Relaxed structures: PbCO3

The outermost plane of O on both faces of a (010) film of PbCO3 was replaced by S or Se. The film has 30 atoms in its cell. They relaxed, at the in-plane lattice that an earlier step gave it.

A (010) film of PbCO3, about 8 Å thick, relaxed in PBEsol (VASP):
30
Lattice="8.4795 0 0 0 6.0671 0 0 0 20.4098" pbc="T T F"
O 1.567 0.631 6.559
O 2.673 3.665 6.559
C 2.188 0.553 7.644
C 2.052 3.587 7.644
O 3.478 0.453 7.786
Pb 8.019 1.481 7.758
O 0.762 3.487 7.786
Pb 4.7 4.514 7.758
O 1.491 0.653 8.798
O 2.749 3.686 8.798
O 5.759 2.511 9.079
O 6.96 5.545 9.079
Pb 3.488 1.54 10.205
O 7.694 2.304 10.205
C 6.39 2.469 10.205
Pb 0.752 4.573 10.205
O 5.025 5.338 10.205
C 6.329 5.503 10.205
O 5.759 2.511 11.331
O 6.96 5.545 11.331
O 1.491 0.653 11.612
O 2.749 3.686 11.612
O 3.478 0.453 12.624
O 0.762 3.487 12.624
Pb 8.019 1.481 12.651
Pb 4.7 4.514 12.651
C 2.188 0.553 12.766
C 2.052 3.587 12.766
O 1.567 0.631 13.851
O 2.673 3.665 13.851

A (010) film of PbCO3, about 8 Å thick, with S for the outermost O, relaxed in PBEsol (VASP):
30
Lattice="8.4795 0 0 0 6.0671 0 0 0 20.2691" pbc="T T F"
S 1.358 0.344 6.041
S 2.882 3.377 6.041
C 2.129 0.48 7.557
Pb 7.912 1.53 7.607
C 2.111 3.513 7.557
Pb 4.807 4.564 7.607
O 3.4 0.43 7.733
O 0.839 3.464 7.733
O 1.39 0.7 8.638
O 2.85 3.733 8.638
O 5.636 2.585 9.016
O 7.084 5.618 9.016
Pb 3.52 1.588 10.135
O 7.592 2.549 10.135
C 6.295 2.604 10.135
Pb 0.72 4.621 10.135
O 5.127 5.583 10.135
C 6.424 5.637 10.135
O 5.636 2.585 11.253
O 7.084 5.618 11.253
O 1.39 0.7 11.631
O 2.85 3.733 11.631
O 3.4 0.43 12.536
O 0.839 3.464 12.536
C 2.129 0.48 12.712
Pb 7.912 1.53 12.662
C 2.111 3.513 12.712
Pb 4.807 4.564 12.662
S 1.358 0.344 14.228
S 2.882 3.377 14.228

A (010) film of PbCO3, about 8 Å thick, with Se for the outermost O, relaxed in PBEsol (VASP):
30
Lattice="8.4795 0 0 0 6.0671 0 0 0 20.2691" pbc="T T F"
Se 1.243 0.276 5.868
Se 2.997 3.31 5.868
C 2.096 0.454 7.542
C 2.144 3.488 7.542
Pb 7.867 1.548 7.563
Pb 4.852 4.581 7.563
O 3.358 0.415 7.707
O 0.882 3.449 7.707
O 1.341 0.685 8.596
O 2.899 3.719 8.596
O 5.601 2.609 9.018
O 7.119 5.642 9.018
Pb 3.541 1.599 10.135
O 7.561 2.649 10.135
C 6.269 2.655 10.135
Pb 0.699 4.633 10.135
O 5.158 5.682 10.135
C 6.45 5.688 10.135
O 5.601 2.609 11.251
O 7.119 5.642 11.251
O 1.341 0.685 11.673
O 2.899 3.719 11.673
O 3.358 0.415 12.562
O 0.882 3.449 12.562
C 2.096 0.454 12.727
Pb 7.867 1.548 12.706
C 2.144 3.488 12.727
Pb 4.852 4.581 12.706
Se 1.243 0.276 14.401
Se 2.997 3.31 14.401
